Relaxed structures: CuRhF6

One point defect at a time was put into CuRhF6: Cu vacancy; Rh-on-Cu antisite; Cu interstitial. The perfect cell has 48 atoms. Its lattice was held, and the atoms relaxed.

A neutral Cu vacancy in CuRhF6 (P-31c), 48-atom cell, spin-polarized, relaxed in r2SCAN:
{"group": "R32", "cell": {"a": 8.303, "c": 27.047}, "sites": [["Cu", "6c", 0, 0, 0.3335], ["Cu", "9e", 0, 0.3386, 0.5], ["F", "18f", 0.1014, 0.8755, 0.0429], ["F", "18f", 0.1039, 0.5509, 0.2082], ["F", "18f", 0.1046, 0.8845, 0.7091], ["F", "18f", 0.1057, 0.8816, 0.2094], ["F", "18f", 0.108, 0.8894, 0.3758], ["F", "18f", 0.1084, 0.5531, 0.5422], ["Rh", "18f", 0.0007, 0.6639, 0.7495]]}

A neutral Cu vacancy in CuRhF6 (P-31c), 48-atom cell, spin-polarized, relaxed in PBEsol:
{"group": "R32", "cell": {"a": 8.358, "c": 27.221}, "sites": [["Cu", "6c", 0, 0, 0.3335], ["Cu", "9e", 0, 0.3355, 0.5], ["F", "18f", 0.0976, 0.8693, 0.0433], ["F", "18f", 0.1024, 0.8827, 0.7097], ["F", "18f", 0.1048, 0.5558, 0.5428], ["F", "18f", 0.1062, 0.5565, 0.2086], ["F", "18f", 0.1071, 0.557, 0.8754], ["F", "18f", 0.1088, 0.8878, 0.3765], ["Rh", "18f", 0.0005, 0.6689, 0.4166]]}

A neutral Rh-on-Cu antisite in CuRhF6 (P-31c), 48-atom cell, spin-polarized, relaxed in r2SCAN:
{"group": "R32", "cell": {"a": 8.303, "c": 27.047}, "sites": [["Cu", "6c", 0, 0, 0.3333], ["Cu", "9e", 0, 0.3341, 0.5], ["F", "18f", 0.1056, 0.8853, 0.708], ["F", "18f", 0.1069, 0.5534, 0.5417], ["F", "18f", 0.1078, 0.5527, 0.208], ["F", "18f", 0.1079, 0.2235, 0.0422], ["F", "18f", 0.108, 0.8894, 0.3754], ["F", "18f", 0.1086, 0.5527, 0.8753], ["Rh", "3a", 0, 0, 0], ["Rh", "18f", 0.0009, 0.6655, 0.0838]]}

A neutral Rh-on-Cu antisite in CuRhF6 (P-31c), 48-atom cell, spin-polarized, relaxed in PBEsol:
{"group": "R32", "cell": {"a": 8.358, "c": 27.221}, "sites": [["Cu", "6c", 0, 0, 0.3331], ["Cu", "9e", 0, 0.3333, 0.5], ["F", "18f", 0.105, 0.8842, 0.376], ["F", "18f", 0.1056, 0.5539, 0.2091], ["F", "18f", 0.1062, 0.8828, 0.7086], ["F", "18f", 0.1062, 0.5547, 0.5424], ["F", "18f", 0.1064, 0.5558, 0.8765], ["F", "18f", 0.1077, 0.2214, 0.042], ["Rh", "3a", 0, 0, 0], ["Rh", "18f", 0.0001, 0.6662, 0.7501]]}

A neutral Cu interstitial in CuRhF6 (P-31c), 48-atom cell, spin-polarized, relaxed in r2SCAN:
{"group": "R32", "cell": {"a": 8.303, "c": 27.047}, "sites": [["Cu", "3a", 0, 0, 0], ["Cu", "3b", 0, 0, 0.5], ["Cu", "6c", 0, 0, 0.1673], ["Cu", "9d", 0, 0.3584, 0], ["F", "18f", 0.1036, 0.5432, 0.7082], ["F", "18f", 0.105, 0.8856, 0.3768], ["F", "18f", 0.1062, 0.8801, 0.7092], ["F", "18f", 0.1088, 0.887, 0.2081], ["F", "18f", 0.109, 0.2189, 0.8747], ["F", "18f", 0.1091, 0.2211, 0.5405], ["Rh", "18f", 0.0004, 0.6654, 0.7519]]}

A neutral Cu interstitial in CuRhF6 (P-31c), 48-atom cell, spin-polarized, relaxed in PBEsol:
{"group": "R32", "cell": {"a": 8.358, "c": 27.221}, "sites": [["Cu", "3a", 0, 0, 0], ["Cu", "3b", 0, 0, 0.5], ["Cu", "6c", 0, 0, 0.3328], ["Cu", "9e", 0, 0.357, 0.5], ["F", "18f", 0.1034, 0.8822, 0.8776], ["F", "18f", 0.1047, 0.5485, 0.2087], ["F", "18f", 0.1061, 0.5585, 0.8756], ["F", "18f", 0.1068, 0.8845, 0.709], ["F", "18f", 0.1087, 0.8844, 0.0415], ["F", "18f", 0.1098, 0.8883, 0.3754], ["Rh", "18f", 0.001, 0.6656, 0.0819]]}
